Crystal record: Ga4Sc3AlO12 (P1)

Ga4Sc3AlO12 was built from GaAlO3 (Cm; itself made from Ga2O3 by substitution) by replacing 75% of the Al by Sc in an ordered pattern.

Method
PBEsol: plane-wave DFT, gave the structure
HSE06: hybrid DFT, at the PBEsol geometry

Computing times, on virtual CPUs of a shared Intel Xeon (Granite Rapids) server
Method | k-points | One run
PBEsol | 4×3×4 | 2.7 min on 1 CPU
r2SCAN+rVV10 | 4×3×4 | 2 min on 2 CPUs
HSE06 | 2×2×2 | 7.5 min on 1 CPU
One run is the wall time to compute the 20-atom cell from scratch, at fixed geometry with those k-points, plus any analysis of its bands, orbitals and charges, which differs between methods.

Properties
Property | Method and value
Band gap (eV) | PBEsol gives 3.08, HSE06 gives 4.93
Formation energy (eV/atom) | PBEsol gives −2.648
Volume per atom (Å³) | PBEsol gives 11.26

In PBEsol the gap is indirect; the valence edge is mainly O p; the conduction edge is mainly Ga s and O s.

Stability
At 0 K, the machine-learned potential MACE-MPA-0 finds no imaginary vibration at the zone centre. Its PBEsol energy of mixing from GaAlO3 and GaScO3 in the Cm structure is −18 meV/atom.

Structure
Triclinic, P1 (No. 1), with a = 6.276 Å, b = 6.447 Å, c = 6.682 Å, α = 71.7°, β = 62.0°, γ = 75.9°
O (0.120, 0.020, 0.252), (0.617, 0.025, 0.252), (0.858, 0.994, 0.744), (0.403, 0.992, 0.741), (0.305, 0.639, 0.567), (0.797, 0.651, 0.585), (0.192, 0.331, 0.446), (0.696, 0.340, 0.442), (0.981, 0.303, 0.889), (0.470, 0.333, 0.890), (0.536, 0.682, 0.089), (0.027, 0.668, 0.109)
Sc (0.174, 0.681, 0.315), (0.669, 0.687, 0.315), (0.147, 0.835, 0.788)
Al (0.649, 0.823, 0.791)
Ga (0.334, 0.309, 0.687), (0.822, 0.315, 0.691), (0.352, 0.188, 0.200), (0.852, 0.185, 0.208)